Relaxed structures: CdS

The outermost plane of S on both faces of a (11-20) film of CdS was replaced by Se or Te. The film has 16 atoms in its cell. They relaxed, at the in-plane lattice that an earlier step gave it.

A (11-20) film of CdS, about 8 Å thick, relaxed in PBE (VASP):
16
Lattice="6.8405 0 0 0 7.2806 0 0 0 19.305" pbc="T T F"
S 4.298 1.313 6.348
S 0.878 5.968 6.348
Cd 6.644 0.833 6.984
Cd 3.223 6.448 6.984
Cd 3.509 2.451 8.466
Cd 0.089 4.829 8.466
S 0.912 2.389 8.653
S 4.333 4.892 8.653
S 4.333 1.251 10.652
S 0.912 6.029 10.652
Cd 0.089 1.189 10.839
Cd 3.509 6.092 10.839
Cd 3.223 2.807 12.321
Cd 6.644 4.473 12.321
S 0.878 2.327 12.957
S 4.298 4.953 12.957

A (11-20) film of CdS, about 8 Å thick, with Se for the outermost S, relaxed in PBE (VASP):
16
Lattice="6.8405 0 0 0 7.2806 0 0 0 19.6029" pbc="T T F"
Se 4.269 1.413 6.312
Se 0.848 5.868 6.312
Cd 6.69 0.865 7.078
Cd 3.27 6.416 7.078
Cd 3.499 2.474 8.609
Cd 0.079 4.806 8.609
S 0.906 2.366 8.823
S 4.326 4.915 8.823
S 4.326 1.274 10.78
S 0.906 6.006 10.78
Cd 0.079 1.166 10.994
Cd 3.499 6.114 10.994
Cd 3.27 2.776 12.525
Cd 6.69 4.505 12.525
Se 0.848 2.227 13.29
Se 4.269 5.053 13.29

A (11-20) film of CdS, about 8 Å thick, with Te for the outermost S, relaxed in PBE (VASP):
16
Lattice="6.8405 0 0 0 7.2806 0 0 0 19.6029" pbc="T T F"
Te 4.235 1.569 6.064
Te 0.815 5.712 6.064
Cd 6.767 0.904 6.988
Cd 3.347 6.377 6.988
Cd 3.47 2.526 8.599
Cd 0.05 4.755 8.599
S 0.891 2.318 8.852
S 4.311 4.963 8.852
S 4.311 1.322 10.751
S 0.891 5.958 10.751
Cd 0.05 1.115 11.004
Cd 3.47 6.166 11.004
Cd 3.347 2.737 12.615
Cd 6.767 4.544 12.615
Te 0.815 2.072 13.539
Te 4.235 5.209 13.539
